Crystal record: Ca3La6BC2Pb3 (C2/m)

Ca3La6BC2Pb3 was modelled from CaLa2CSn (P4/mmm) by replacing 33.3% of the C by B in an ordered pattern, then replacing Sn by Pb.

Structure relaxed by r2SCAN in the program VASP. Relaxed separately: PBEsol (VASP) and the machine-learned potential MACE-MPA-0.

Computing times, on virtual CPUs of a shared AMD EPYC server
Method | k-points | One run
r2SCAN (VASP) | 5×5×3 | 12 min on 16 CPUs
PBEsol (VASP) | 5×5×3 | 4 min on 16 CPUs
MS1 (VASP) | 5×5×3 | 5.8 min on 12 CPUs
MACE-MPA-0 | n/a | 1 s on 1 CPU
One run is the wall time to compute the 15-atom cell from scratch, at fixed geometry with those k-points, plus any analysis of its bands, orbitals and charges, which differs between methods.

The formation energy's elemental references include diamond-cubic C. The density of states is a broadened average over interpolated bands, and can be 20% or more from the value at the Fermi level itself.

The crystal is monoclinic (C2/m). Its primitive cell in fractional coordinates:
a, b, c = 7.343, 7.343, 9.013 Å; α, β, γ = 90.7°, 90.7°, 60.56°
B 0.1667 0.1667 0.1667
C 0.5016 0.5016 0.5007
C 0.8317 0.8317 0.8327
Ca 0.9951 0.9951 0.9985
Ca 0.3383 0.3383 0.3349
Ca 0.6667 0.6667 0.6667
Pb 0.1667 0.1667 0.6667
Pb 0.4998 0.4998 0.9985
Pb 0.8335 0.8335 0.3348
La 0.997 0.5033 0.9953
La 0.3363 0.8301 0.338
La 0.6667 0.1667 0.6667
La 0.5033 0.997 0.9953
La 0.8301 0.3363 0.338
La 0.1667 0.6667 0.6667

Method | Formation energy (eV/atom) | Volume per atom (Å³) | Bulk modulus (GPa) | Density of states within 0.4 eV of E_F (states/eV per atom)
r2SCAN | −0.516 | 28.21 | n/a | 0.44
PBEsol | −0.355 | 27.07 | n/a | 0.48
MACE-MPA-0 | −0.369 | 28.05 | 56 | n/a

It has no band gap in r2SCAN, and the states at the Fermi level are mainly La d and B p.

At 0 K, MACE-MPA-0 finds no imaginary vibration at the zone centre.